Relaxed structures: SiC

In SiC, every C atom was replaced by Ge or Sn. Each began in the structure of SiC, and the atoms and the lattice relaxed within its symmetry.

SiGe (R3m), relaxed in PBEsol (VASP):
{"group": "R3m", "cell": {"a": 3.91, "c": 48.078}, "sites": [["Ge", "3a", 0, 0, 0.1334], ["Ge", "3a", 0, 0, 0.4002], ["Ge", "3a", 0, 0, 0.6001], ["Ge", "3a", 0, 0, 0.8665], ["Ge", "3a", 0, 0, 0.9999], ["Si", "3a", 0, 0, 0.0835], ["Si", "3a", 0, 0, 0.3499], ["Si", "3a", 0, 0, 0.5499], ["Si", "3a", 0, 0, 0.8166], ["Si", "3a", 0, 0, 0.9501]]}
